CaFe3O4 (R-3c)

The starting structure is that of CaCu3O4 (Pm-3n), with Cu replaced by Fe.

Method
VASP relaxed the atoms and the lattice in PBE+U, with PBE PAW potentials (O, Ca_pv, Fe_pv), a 520 eV cutoff, Gaussian smearing of 0.05 eV, U = 5.3 eV on Fe d and 4×4×4 k-points along the computed cell's own vectors. r2SCAN was run once at that geometry, with no U, from the same starting spins. The spins are collinear and spin–orbit coupling is left out, so no moment has an orbital part. An atom's moment is the part within a sphere round it, so the atoms' moments needn't add up to the cell's. In a test, such moments on V to Ni lay typically 0.2 to 0.4 μB from measured ordered moments. In a test, a search of spin orders like the one below ended with antiparallel spins for three in four known antiferromagnets, and with parallel ones for seven in eight ferromagnets.

Computing times, on virtual CPUs of a shared Intel Xeon server
Method | k-points | Work | Runs | Total CPU time
PBE+U (VASP) | 4×4×4 | 1 cell of 16 atoms, relaxed | 6 | 49 min
r2SCAN (VASP) | 4×4×4 | 1 cell of 16 atoms, fixed geometry | 1 | 18 min
A total includes any relaxation, mostly from another method's geometry, and further runs for band edges, spin states, other properties or references, whose cells and meshes can differ.

The relaxed crystal lies within 0.1 Å of the higher symmetry Pm-3n. In a test of crystals so near a higher symmetry, about one in twenty had stopped over 1 meV per atom short of its minimum. The PBE+U formation energy is against the pure elements, each relaxed by the same method but with no U on Fe. It includes the fitted corrections of Wang et al. (2021) that the Materials Project uses: −0.687 eV for each O and −2.256 eV for each Fe. In a test on known compounds, such values lay typically 0.05 eV per atom from measured enthalpies, and over 0.18 in one case of ten. It doesn't show whether the crystal is stable against other compounds.

Structure
The crystal is trigonal (R-3c). Its 16-atom cell in extended XYZ format, in Å:
16
Lattice="5.7993 -0.0083 -0.0083 -0.0083 5.7993 -0.0083 -0.0083 -0.0083 5.7993" pbc="T T T"
O 4.337 4.337 4.337
O 4.351 1.437 4.332
O 4.332 4.351 1.437
O 4.345 1.451 1.432
O 1.437 4.332 4.351
O 1.432 4.345 1.451
O 1.451 1.432 4.345
O 1.446 1.446 1.446
Ca 2.891 2.891 2.891
Ca 0 0 0
Fe 2.891 -0.008 4.345
Fe 2.892 5.79 1.437
Fe 4.345 2.891 -0.008
Fe -0.008 4.345 2.891
Fe 5.79 1.437 2.892
Fe 1.437 2.892 5.79

Spin moments in μB, in the same order of atoms:
PBE+U: 0.12 0.04 0.04 −0.04 0.04 −0.04 −0.04 −0.12 0.00 0.00 3.73 −3.73 3.73 3.73 −3.73 −3.73
r2SCAN: 0.21 0.07 0.07 −0.07 0.07 −0.07 −0.07 −0.21 0.00 0.00 3.61 −3.61 3.61 3.61 −3.61 −3.61

Results
Net spin moment of the 16-atom cell: PBE+U gives 0.00 μB, r2SCAN gives 0.00 μB
Formation energy: PBE+U gives −1.876 eV/atom
Volume: PBE+U gives 12.19 Å³ per atom

In PBE+U the state given has antiparallel spins that cancel, and a gap at the computed k-points. Its spins started with sizes of 5 μB on Fe. The crystal was first relaxed from a start with parallel spins, and two other patterns of signs were then tried at that geometry. The lower lay 58 meV per atom of Fe below the first state, so it was relaxed in its turn and is the one given. The first had parallel spins, with a net moment of 24.00 μB for this cell. An order that wasn't tried may lie lower. The relaxation kept the symmetry of the atoms and their starting spins. Any distortions of under 0.02 Å were then averaged out. The crystal started in the space group Pm-3n and ended in R-3c. That change may belong to this one state at 0 K, and need not be seen in a sample.